Relaxed structures: TiSn2PtSe8

One point defect at a time was put into TiSn2PtSe8: Se vacancy (next to 2 Sn and 1 Ti); Pt-on-Se antisite (next to 2 Sn and 1 Ti). The perfect cell has 24 atoms. Its lattice was held, and the atoms relaxed.

TiSn2PtSe8 (P2/m), relaxed in r2SCAN+rVV10:
{"group": "P2/m", "cell": {"a": 6.538, "b": 3.744, "c": 11.813, "beta": 90.61}, "sites": [["Pt", "1e", 0.5, 0.5, 0], ["Se", "2m", 0.3173, 0, 0.3715], ["Se", "2m", 0.3493, 0, 0.8825], ["Se", "2n", 0.1526, 0.5, 0.6279], ["Se", "2n", 0.1914, 0.5, 0.1264], ["Sn", "1a", 0, 0, 0], ["Sn", "1h", 0.5, 0.5, 0.5], ["Ti", "1c", 0, 0, 0.5]]}

TiSn2PtSe8 (P2/m), relaxed in rVV10:
{"group": "P2/m", "cell": {"a": 6.735, "b": 3.836, "c": 11.465, "beta": 90.13}, "sites": [["Pt", "1e", 0.5, 0.5, 0], ["Se", "2m", 0.3107, 0, 0.6338], ["Se", "2m", 0.3521, 0, 0.1227], ["Se", "2n", 0.1478, 0.5, 0.3674], ["Se", "2n", 0.1901, 0.5, 0.8676], ["Sn", "1a", 0, 0, 0], ["Sn", "1h", 0.5, 0.5, 0.5], ["Ti", "1c", 0, 0, 0.5]]}

A neutral Se vacancy (next to 2 Sn and 1 Ti) in TiSn2PtSe8 (P2/m), 24-atom cell, relaxed in r2SCAN+rVV10:
23
Lattice="0 7.4881 0 -6.5382 3.7441 0.0336 -0.0641 -3.7441 11.8128" pbc="T T T"
Pt -3.246 1.869 0.039
Pt -3.246 5.619 0.039
Sn -6.519 7.488 0.049
Sn -6.507 3.744 0.094
Se -2.271 3.744 1.418
Se -2.286 7.488 1.437
Se -5.258 5.645 1.552
Se -5.258 9.332 1.552
Se -0.927 1.918 4.384
Se -4.597 3.744 4.358
Se -0.927 5.57 4.384
Sn -3.275 1.864 5.811
Sn -3.275 5.624 5.811
Ti -6.538 3.744 5.982
Ti -0.335 3.744 6.075
Se -2.047 0 7.379
Se -5.583 1.797 7.367
Se -5.583 5.691 7.367
Se -2.293 3.744 7.472
Se -1.275 -1.886 10.355
Se -1.275 1.886 10.355
Se -4.293 0 10.479
Se -4.288 3.744 10.465

A neutral Se vacancy (next to 2 Sn and 1 Ti) in TiSn2PtSe8 (P2/m), 24-atom cell, relaxed in rVV10:
23
Lattice="0 7.6715 0 -6.7351 3.8358 -0.0092 0.0095 -3.8358 11.4649" pbc="T T T"
Pt -3.341 1.914 0.024
Pt -3.341 5.758 0.024
Sn -6.719 7.672 -0.002
Sn -6.699 3.836 0.073
Se -2.344 3.836 1.425
Se -5.408 5.802 1.547
Se -2.372 7.672 1.457
Se -5.408 9.541 1.547
Se -4.726 3.836 4.136
Se -0.879 1.964 4.18
Se -0.879 5.707 4.18
Sn -3.341 1.883 5.58
Sn -3.341 5.789 5.58
Ti -6.684 3.836 5.784
Ti -0.324 3.836 5.873
Se -2.033 0 7.215
Se -5.757 1.832 7.162
Se -5.757 5.84 7.162
Se -2.325 3.836 7.258
Se -1.235 -1.94 9.984
Se -1.235 1.94 9.984
Se -4.338 0 10.093
Se -4.33 3.836 10.074

A neutral Pt-on-Se antisite (next to 2 Sn and 1 Ti) in TiSn2PtSe8 (P2/m), 24-atom cell, relaxed in r2SCAN+rVV10:
24
Lattice="0 7.4881 0 -6.5382 3.7441 0.0336 -0.0641 -3.7441 11.8128" pbc="T T T"
Pt -3.213 1.86 0.242
Pt -3.213 5.628 0.242
Sn -6.49 7.488 0.191
Sn -6.496 3.744 0.293
Se -2.227 3.744 1.598
Se -2.281 7.488 1.645
Se -5.201 5.714 1.794
Se -5.201 9.263 1.794
Pt -4.556 7.488 4.014
Se -1.037 1.853 4.221
Se -1.037 5.635 4.221
Se -4.583 3.744 4.258
Sn -3.418 1.78 5.655
Sn -3.418 5.708 5.655
Ti -6.461 7.488 5.657
Ti -0.086 0 5.78
Se -2.222 3.744 7.067
Se -2.165 0 7.279
Se -5.647 1.835 7.272
Se -5.647 5.653 7.272
Se -1.249 -1.905 10.543
Se -1.249 1.905 10.543
Se -4.251 3.744 10.632
Se -4.285 0 10.701

A neutral Pt-on-Se antisite (next to 2 Sn and 1 Ti) in TiSn2PtSe8 (P2/m), 24-atom cell, relaxed in rVV10:
24
Lattice="0 7.6715 0 -6.7351 3.8358 -0.0092 0.0095 -3.8358 11.4649" pbc="T T T"
Sn -6.706 3.836 0.142
Sn -6.683 7.672 0.074
Pt -3.305 1.907 0.162
Pt -3.305 5.765 0.162
Se -2.296 3.836 1.543
Se -2.357 7.672 1.599
Se -5.337 5.87 1.747
Se -5.337 9.473 1.747
Pt -4.67 7.672 3.82
Se -1.006 1.888 4.102
Se -4.733 3.836 4.112
Se -1.006 5.783 4.102
Sn -3.475 1.825 5.488
Sn -3.475 5.847 5.488
Ti -6.654 7.672 5.468
Ti -0.026 0 5.772
Se -2.235 3.836 6.951
Se -5.823 1.867 7.147
Se -5.823 5.805 7.147
Se -2.181 0 7.176
Se -1.216 -1.946 10.083
Se -1.216 1.946 10.083
Se -4.315 0 10.241
Se -4.283 3.836 10.175
